Crystal record: LiAg3Mg2C4O12 (P1)

This crystal was built from Na2MgC2O6 (R-3) by replacing Na by Ag, then replacing 25% of the Ag by Li in an ordered pattern.

Method
VASP relaxed the cell in PBEsol, with PBE PAW potentials (Li_sv, C, O, Mg, Ag), a 520 eV cutoff, Gaussian smearing of 0.02 eV. That geometry also served for the hybrid HSE06@PBE (GPAW).

Computing times, on virtual CPUs of a shared server
Method | k-points | One run
PBEsol (VASP) | 4×3×3 | not given
r2SCAN+rVV10 (VASP) | 4×3×3 | not given
HSE06@PBE (GPAW) | 2×2×2 | 4.3 min on 4 CPUs
One run is the wall time to compute the 22-atom cell from scratch, at fixed geometry with those k-points, plus any analysis of its bands, orbitals and charges, which differs between methods.

The formation energy's elemental references include diamond-cubic C.

Structure
The crystal is triclinic (P1). Its primitive cell in fractional coordinates:
a, b, c = 4.91, 6.312, 7.969 Å; α, β, γ = 72.18°, 89.86°, 90.01°
C 0.0032 0.8061 0.4138
C 0.4956 0.32 0.901
C 0.0042 0.1931 0.5974
C 0.4963 0.6935 0.0947
O 0.0834 0.0451 0.7391
O 0.5815 0.5499 0.2394
O 0.7467 0.229 0.5665
O 0.2386 0.7159 0.0624
O 0.1808 0.3038 0.4826
O 0.6706 0.8068 0.981
O 0.9099 0.9457 0.2709
O 0.3931 0.4642 0.7625
O 0.8399 0.6914 0.5371
O 0.3314 0.198 0.0187
O 0.2631 0.7835 0.4379
O 0.7581 0.3031 0.9222
Li 0.0009 0.5399 0.7721
Ag 0.5003 0.1189 0.3063
Ag 0.996 0.3911 0.198
Ag 0.5047 0.8974 0.6937
Mg 0.9973 0.9971 0.0022
Mg 0.5042 0.5065 0.5006

Stability
At 0 K, the machine-learned potential SevenNet-l3i5 finds no imaginary vibration in a supercell of 44 atoms. Its PBEsol energy of mixing from Ag2MgC2O6 and Li2MgC2O6 in the R-3 structure is +11 meV/atom.

Properties
Band gap (eV): PBEsol gives 1.71, HSE06@PBE gives 3.65
Formation energy (eV/atom): PBEsol gives −1.520
Volume per atom (Å³): PBEsol gives 10.69

In PBEsol the gap is indirect; the valence edge is mainly Ag d and O p.